Relaxed structures: Mo2S2SeTe

One point defect at a time was put into Mo2S2SeTe: Mo vacancy (next to 6 S); Se-on-Te antisite. The perfect cell has 24 atoms. Its lattice was held, and the atoms relaxed.

A neutral Mo vacancy (next to 6 S) in Mo2S2SeTe (P3m1), 24-atom cell, spin-polarized, relaxed in PBE+D3(BJ) (GPAW):
{"group": "P3m1", "cell": {"a": 6.517, "c": 12.613}, "sites": [["Mo", "1b", "1/3", "2/3", 0.2401], ["Mo", "3d", 0.3337, 0.1668, 0.2402], ["Mo", "3d", 0.5056, 0.0112, 0.753], ["S", "1b", "1/3", "2/3", 0.6342], ["S", "1b", "1/3", "2/3", 0.872], ["S", "3d", 0.3422, 0.1711, 0.8731], ["S", "3d", 0.3437, 0.1718, 0.6309], ["Se", "1a", 0, 0, 0.1082], ["Se", "3d", 0.5, 0, 0.1077], ["Te", "1a", 0, 0, 0.3937], ["Te", "3d", 0.0003, 0.5001, 0.3945]]}

A neutral Se-on-Te antisite in Mo2S2SeTe (P3m1), 24-atom cell, relaxed in PBE+D3(BJ) (GPAW):
{"group": "P3m1", "cell": {"a": 6.517, "c": 12.613}, "sites": [["Mo", "1a", 0, 0, 0.7537], ["Mo", "1b", "1/3", "2/3", 0.2409], ["Mo", "3d", 0.3297, 0.1648, 0.2415], ["Mo", "3d", 0.5001, 0.0002, 0.7533], ["S", "1b", "1/3", "2/3", 0.6322], ["S", "1b", "1/3", "2/3", 0.875], ["S", "3d", 0.3324, 0.1662, 0.6319], ["S", "3d", 0.3336, 0.1668, 0.875], ["Se", "1a", 0, 0, 0.1071], ["Se", "1a", 0, 0, 0.3761], ["Se", "3d", 0.5005, 0.001, 0.1097], ["Te", "3d", 0.5, 0, 0.3935]]}
